Relaxed structures: NiCu2Al

In NiCu2Al, every Ni atom was replaced by Mo or Ru. Each began in the structure of NiCu2Al, and the atoms and the lattice relaxed within its symmetry.

NiCu2Al (F-43m), relaxed in WC (SIESTA):
{"group": "F-43m", "cell": {"a": 5.705}, "sites": [["Al", "4a", 0, 0, 0], ["Cu", "4b", 0, 0, 0.5], ["Cu", "4d", 0.25, 0.25, 0.75], ["Ni", "4c", 0.25, 0.25, 0.25]]}

MoCu2Al (F-43m), spin-polarized, relaxed in r2SCAN (our DFT code) (doubtful):
{"group": "F-43m", "cell": {"a": 6.004}, "sites": [["Al", "4a", 0, 0, 0], ["Cu", "4b", 0, 0, 0.5], ["Cu", "4d", 0.25, 0.25, 0.75], ["Mo", "4c", 0.25, 0.25, 0.25]]}

MoCu2Al (F-43m), spin-polarized, relaxed in WC (SIESTA):
{"group": "F-43m", "cell": {"a": 5.964}, "sites": [["Al", "4a", 0, 0, 0], ["Cu", "4b", 0, 0, 0.5], ["Cu", "4d", 0.25, 0.25, 0.75], ["Mo", "4c", 0.25, 0.25, 0.25]]}

RuCu2Al (F-43m), relaxed in WC (SIESTA):
{"group": "F-43m", "cell": {"a": 5.858}, "sites": [["Al", "4a", 0, 0, 0], ["Cu", "4b", 0, 0, 0.5], ["Cu", "4d", 0.25, 0.25, 0.75], ["Ru", "4c", 0.25, 0.25, 0.25]]}

RuCu2Al (F-43m), held on the lattice of NiCu2Al, relaxed in PBEsol (our DFT code):
{"group": "F-43m", "cell": {"a": 5.702}, "sites": [["Al", "4a", 0, 0, 0], ["Cu", "4b", 0, 0, 0.5], ["Cu", "4d", 0.25, 0.25, 0.75], ["Ru", "4c", 0.25, 0.25, 0.25]]}

RuCu2Al (F-43m), held on the lattice of NiCu2Al, relaxed in r2SCAN (our DFT code):
{"group": "F-43m", "cell": {"a": 5.713}, "sites": [["Al", "4a", 0, 0, 0], ["Cu", "4b", 0, 0, 0.5], ["Cu", "4d", 0.25, 0.25, 0.75], ["Ru", "4c", 0.25, 0.25, 0.25]]}

RuCu2Al (F-43m), held on the lattice of NiCu2Al, relaxed in WC (SIESTA):
{"group": "F-43m", "cell": {"a": 5.705}, "sites": [["Al", "4a", 0, 0, 0], ["Cu", "4b", 0, 0, 0.5], ["Cu", "4d", 0.25, 0.25, 0.75], ["Ru", "4c", 0.25, 0.25, 0.25]]}
